Relaxed structures: Ca2Ta2O7

Hydrostatic pressure was applied to Ca2Ta2O7. The atoms and the lattice relaxed at each pressure.

Ca2Ta2O7 (Fd-3m), relaxed in GAM (VASP):
{"group": "Fd-3m", "origin": 2, "cell": {"a": 10.532}, "sites": [["Ca", "16d", 0, 0, 0.5], ["O", "8b", 0.125, 0.125, 0.625], ["O", "48f", 0.0659, 0.375, 0.375], ["Ta", "16c", 0, 0, 0]]}

Ca2Ta2O7 (Fd-3m), at 2.5 GPa, relaxed in r2SCAN (our DFT code):
{"group": "Fd-3m", "origin": 2, "cell": {"a": 10.38}, "sites": [["Ca", "16c", 0, 0, 0], ["O", "8a", 0.125, 0.125, 0.125], ["O", "48f", 0.0683, 0.375, 0.875], ["Ta", "16d", 0, 0, 0.5]]}

Ca2Ta2O7 (Fd-3m), at 2.5 GPa, relaxed in PBEsol (our DFT code):
{"group": "Fd-3m", "origin": 2, "cell": {"a": 10.355}, "sites": [["Ca", "16d", 0, 0, 0.5], ["O", "8b", 0.125, 0.125, 0.625], ["O", "48f", 0.0689, 0.375, 0.375], ["Ta", "16c", 0, 0, 0]]}

Ca2Ta2O7 (Fd-3m), at 2.5 GPa, relaxed in GAM (VASP):
{"group": "Fd-3m", "origin": 2, "cell": {"a": 10.475}, "sites": [["Ca", "16d", 0, 0, 0.5], ["O", "8b", 0.125, 0.125, 0.625], ["O", "48f", 0.0668, 0.375, 0.375], ["Ta", "16c", 0, 0, 0]]}

Ca2Ta2O7 (Fd-3m), at 2.5 GPa, relaxed in LAK (VASP):
{"group": "Fd-3m", "origin": 2, "cell": {"a": 10.451}, "sites": [["Ca", "16c", 0, 0, 0], ["O", "8a", 0.125, 0.125, 0.125], ["O", "48f", 0.0682, 0.375, 0.875], ["Ta", "16d", 0, 0, 0.5]]}

Ca2Ta2O7 (Fd-3m), at 5 GPa, relaxed in r2SCAN (our DFT code):
{"group": "Fd-3m", "origin": 2, "cell": {"a": 10.332}, "sites": [["Ca", "16d", 0, 0, 0.5], ["O", "8b", 0.125, 0.125, 0.625], ["O", "48f", 0.0692, 0.375, 0.375], ["Ta", "16c", 0, 0, 0]]}

Ca2Ta2O7 (Fd-3m), at 5 GPa, relaxed in PBEsol (our DFT code):
{"group": "Fd-3m", "origin": 2, "cell": {"a": 10.304}, "sites": [["Ca", "16d", 0, 0, 0.5], ["O", "8b", 0.125, 0.125, 0.625], ["O", "48f", 0.0699, 0.375, 0.375], ["Ta", "16c", 0, 0, 0]]}

Ca2Ta2O7 (Fd-3m), at 5 GPa, relaxed in GAM (VASP):
{"group": "Fd-3m", "origin": 2, "cell": {"a": 10.422}, "sites": [["Ca", "16d", 0, 0, 0.5], ["O", "8b", 0.125, 0.125, 0.625], ["O", "48f", 0.0676, 0.375, 0.375], ["Ta", "16c", 0, 0, 0]]}

Ca2Ta2O7 (Fd-3m), at 5 GPa, relaxed in LAK (VASP):
{"group": "Fd-3m", "origin": 2, "cell": {"a": 10.403}, "sites": [["Ca", "16c", 0, 0, 0], ["O", "8a", 0.125, 0.125, 0.125], ["O", "48f", 0.069, 0.375, 0.875], ["Ta", "16d", 0, 0, 0.5]]}

Ca2Ta2O7 (Fd-3m), at 7.5 GPa, relaxed in r2SCAN (our DFT code):
{"group": "Fd-3m", "origin": 2, "cell": {"a": 10.285}, "sites": [["Ca", "16d", 0, 0, 0.5], ["O", "8b", 0.125, 0.125, 0.625], ["O", "48f", 0.0701, 0.375, 0.375], ["Ta", "16c", 0, 0, 0]]}

Ca2Ta2O7 (Fd-3m), at 7.5 GPa, relaxed in PBEsol (our DFT code):
{"group": "Fd-3m", "origin": 2, "cell": {"a": 10.256}, "sites": [["Ca", "16d", 0, 0, 0.5], ["O", "8b", 0.125, 0.125, 0.625], ["O", "48f", 0.0708, 0.375, 0.375], ["Ta", "16c", 0, 0, 0]]}

Ca2Ta2O7 (Fd-3m), at 7.5 GPa, relaxed in GAM (VASP):
{"group": "Fd-3m", "origin": 2, "cell": {"a": 10.372}, "sites": [["Ca", "16d", 0, 0, 0.5], ["O", "8b", 0.125, 0.125, 0.625], ["O", "48f", 0.0684, 0.375, 0.375], ["Ta", "16c", 0, 0, 0]]}

Ca2Ta2O7 (Fd-3m), at 7.5 GPa, relaxed in LAK (VASP):
{"group": "Fd-3m", "origin": 2, "cell": {"a": 10.357}, "sites": [["Ca", "16d", 0, 0, 0.5], ["O", "8b", 0.125, 0.125, 0.625], ["O", "48f", 0.0698, 0.375, 0.375], ["Ta", "16c", 0, 0, 0]]}
